Relaxed structures: NbNiB2

Films of NbNiB2 with (001) faces were cut to different thicknesses. Each has the bulk's composition, and bare surfaces. The in-plane lattice was held at the bulk's, and all atoms relaxed.

NbNiB2 (Pnma), relaxed in r2SCAN:
{"group": "Pnma", "cell": {"a": 5.997, "b": 3.125, "c": 8.159}, "sites": [["B", "4c", 0.1724, 0.25, 0.1687], ["B", "4c", 0.2391, 0.25, 0.5767], ["Nb", "4c", 0.1322, 0.25, 0.8673], ["Ni", "4c", 0.0003, 0.75, 0.615]]}

NbNiB2 (Pnma), relaxed in PBEsol:
{"group": "Pnma", "cell": {"a": 5.969, "b": 3.117, "c": 8.121}, "sites": [["B", "4c", 0.1719, 0.25, 0.1686], ["B", "4c", 0.2394, 0.25, 0.5764], ["Nb", "4c", 0.1324, 0.25, 0.8672], ["Ni", "4c", 0.0004, 0.75, 0.615]]}

NbNiB2 (Pnma), relaxed in r2SCAN+rVV10:
{"group": "Pnma", "cell": {"a": 5.985, "b": 3.121, "c": 8.145}, "sites": [["B", "4c", 0.1721, 0.25, 0.1688], ["B", "4c", 0.239, 0.25, 0.5766], ["Nb", "4c", 0.1325, 0.25, 0.8673], ["Ni", "4c", 0.0004, 0.75, 0.6148]]}

The (001) surface of NbNiB2 (Pnma), 4.1 Å film, relaxed in r2SCAN:
8
Lattice="5.997 0 0 0 3.1245 0 0 0 15.8205" pbc="T T F"
B 1.543 2.343 6.552
Ni 2.997 0.781 6.702
B 0.976 0.781 6.959
Nb 5.277 2.343 7.134
Nb 2.278 2.343 8.686
B 3.974 0.781 8.861
Ni 5.995 0.781 9.118
B 4.541 2.343 9.269

The (001) surface of NbNiB2 (Pnma), 4.1 Å film, relaxed in PBEsol:
8
Lattice="5.9694 0 0 0 3.1168 0 0 0 15.8205" pbc="T T F"
B 1.535 2.338 6.563
Ni 2.991 0.779 6.721
B 0.975 0.779 7.024
Nb 5.242 2.338 7.133
Nb 2.257 2.338 8.688
B 3.96 0.779 8.797
Ni 0.006 0.779 9.099
B 4.52 2.338 9.257

The (001) surface of NbNiB2 (Pnma), 4.1 Å film, relaxed in r2SCAN+rVV10:
8
Lattice="5.9843 0 0 0 3.1214 0 0 0 15.8205" pbc="T T F"
B 1.541 2.341 6.55
Ni 2.994 0.78 6.706
B 0.974 0.78 6.968
Nb 5.26 2.341 7.133
Nb 2.268 2.341 8.688
B 3.966 0.78 8.853
Ni 0.002 0.78 9.115
B 4.533 2.341 9.271

The (001) surface of NbNiB2 (Pnma), 8.1 Å film, relaxed in r2SCAN:
16
Lattice="5.997 0 0 0 3.1245 0 0 0 19.8813" pbc="T T F"
B 1.493 2.343 6.561
Ni 2.915 0.781 6.77
B 0.903 0.781 6.937
Nb 5.175 2.343 7.073
B 4.009 0.781 8.565
Nb 2.208 2.343 8.855
Ni 5.994 0.781 9.023
B 4.554 2.343 9.319
B 1.443 0.781 10.563
Ni 0.003 2.343 10.858
Nb 3.789 0.781 11.026
B 1.988 2.343 11.316
Nb 0.822 0.781 12.808
B 5.094 2.343 12.944
Ni 3.082 2.343 13.111
B 4.504 0.781 13.32

The (001) surface of NbNiB2 (Pnma), 8.1 Å film, relaxed in PBEsol:
16
Lattice="5.9694 0 0 0 3.1168 0 0 0 19.8813" pbc="T T F"
B 1.487 2.338 6.581
Ni 2.906 0.779 6.786
B 0.9 0.779 6.989
Nb 5.147 2.338 7.089
B 3.993 0.779 8.57
Nb 2.196 2.338 8.859
Ni 0.003 0.779 9.024
B 4.53 2.338 9.326
B 1.44 0.779 10.555
Ni 5.966 2.338 10.857
Nb 3.773 0.779 11.022
B 1.976 2.338 11.311
Nb 0.823 0.779 12.792
B 5.07 2.338 12.892
Ni 3.063 2.338 13.096
B 4.482 0.779 13.3

The (001) surface of NbNiB2 (Pnma), 8.1 Å film, relaxed in r2SCAN+rVV10:
16
Lattice="5.9843 0 0 0 3.1214 0 0 0 19.8813" pbc="T T F"
B 1.493 2.341 6.561
Ni 2.911 0.78 6.773
B 0.901 0.78 6.946
Nb 5.161 2.341 7.076
B 3.999 0.78 8.567
Nb 2.199 2.341 8.857
Ni 5.981 0.78 9.025
B 4.544 2.341 9.32
B 1.44 0.78 10.561
Ni 0.003 2.341 10.857
Nb 3.785 0.78 11.024
B 1.985 2.341 11.314
Nb 0.823 0.78 12.805
B 5.083 2.341 12.935
Ni 3.073 2.341 13.108
B 4.491 0.78 13.321

The (001) surface of NbNiB2 (Pnma), 12.2 Å film, relaxed in r2SCAN:
24
Lattice="5.997 0 0 0 3.1245 0 0 0 23.9421" pbc="T T F"
B 1.506 2.343 6.56
Ni 2.927 0.781 6.772
B 0.914 0.781 6.923
Nb 5.185 2.343 7.058
B 4.041 0.781 8.557
Nb 2.246 2.343 8.864
Ni 0.027 0.781 8.997
B 4.591 2.343 9.303
B 1.478 0.781 10.54
Ni 0.034 2.343 10.858
Nb 3.832 0.781 11.033
B 2.002 2.343 11.301
B 5 2.343 12.641
Nb 0.833 0.781 12.909
Ni 3.032 2.343 13.084
B 4.477 0.781 13.402
B 1.592 2.343 14.639
Ni 3.026 0.781 14.945
Nb 5.244 2.343 15.078
B 1.043 0.781 15.385
Nb 2.186 2.343 16.884
B 3.913 0.781 17.019
Ni 5.925 0.781 17.17
B 4.505 2.343 17.382

The (001) surface of NbNiB2 (Pnma), 12.2 Å film, relaxed in PBEsol:
24
Lattice="5.9694 0 0 0 3.1168 0 0 0 23.9421" pbc="T T F"
B 1.501 2.338 6.589
Ni 2.919 0.779 6.796
B 0.911 0.779 6.979
Nb 5.159 2.338 7.085
B 4.023 0.779 8.572
Nb 2.231 2.338 8.875
Ni 0.031 0.779 9.009
B 4.566 2.338 9.32
B 1.472 0.779 10.546
Ni 0.032 2.338 10.864
Nb 3.812 0.779 11.037
B 1.994 2.338 11.305
B 4.979 2.338 12.637
Nb 0.828 0.779 12.905
Ni 3.017 2.338 13.078
B 4.456 0.779 13.396
B 1.582 2.338 14.622
Ni 3.016 0.779 14.933
Nb 5.215 2.338 15.067
B 1.038 0.779 15.37
Nb 2.174 2.338 16.858
B 3.896 0.779 16.963
Ni 5.903 0.779 17.146
B 4.485 2.338 17.353

The (001) surface of NbNiB2 (Pnma), 12.2 Å film, relaxed in r2SCAN+rVV10:
24
Lattice="5.9843 0 0 0 3.1214 0 0 0 23.9421" pbc="T T F"
B 1.508 2.341 6.562
Ni 2.924 0.78 6.778
B 0.913 0.78 6.933
Nb 5.173 2.341 7.066
B 4.03 0.78 8.562
Nb 2.236 2.341 8.869
Ni 0.026 0.78 9.003
B 4.58 2.341 9.307
B 1.474 0.78 10.543
Ni 0.034 2.341 10.859
Nb 3.825 0.78 11.035
B 1.999 2.341 11.304
B 4.991 2.341 12.639
Nb 0.833 0.78 12.907
Ni 3.026 2.341 13.083
B 4.466 0.78 13.399
B 1.588 2.341 14.635
Ni 3.018 0.78 14.939
Nb 5.228 2.341 15.073
B 1.038 0.78 15.38
Nb 2.181 2.341 16.876
B 3.905 0.78 17.009
Ni 5.916 0.78 17.164
B 4.5 2.341 17.38
